Relaxed structures: SnGeSe4

In a sheet of SnGeSe4, a fraction x of the Se atoms was replaced by Te. Every composition used one cell of 6 atoms with 4 of these sites, and the atoms and the in-plane lattice relaxed.

A sheet of SnGeTeSe3, relaxed in PBE (VASP):
6
Lattice="6.7107 0 0 0 3.7446 0 0 0 16.2175" pbc="T T F"
Se 4.409 0 6.521
Se 1.185 1.872 6.515
Ge 3.417 1.872 8.029
Sn 6.704 0 8.078
Se 5.483 1.872 9.622
Te 2.29 0 9.888

A sheet of SnGeTe2Se2, relaxed in PBE (VASP):
6
Lattice="6.7886 0 0 0 3.8297 0 0 0 16.2859" pbc="T T F"
Te 1.25 1.915 6.307
Se 4.479 0 6.655
Sn 0 0 8.143
Ge 3.394 1.915 8.143
Se 2.309 0 9.631
Te 5.539 1.915 9.978

A sheet of SnGeTe3Se, unstable to distortion according to a learned potential, relaxed in PBE (VASP):
6
Lattice="6.7747 0 0 0 3.9397 0 0 0 16.3542" pbc="T T F"
Te 1.248 1.97 6.373
Te 4.411 0 6.462
Sn 0.033 0 8.206
Ge 3.357 1.97 8.276
Se 2.288 0 9.73
Te 5.599 1.97 10.016

A sheet of SnGeTe4, unstable to distortion according to a learned potential, relaxed in PBE (VASP):
6
Lattice="6.9815 0 0 0 3.9569 0 0 0 16.4226" pbc="T T F"
Te 1.239 1.978 6.417
Te 4.592 0 6.473
Sn 0 0 8.211
Ge 3.491 1.978 8.211
Te 2.389 0 9.949
Te 5.743 1.978 10.006
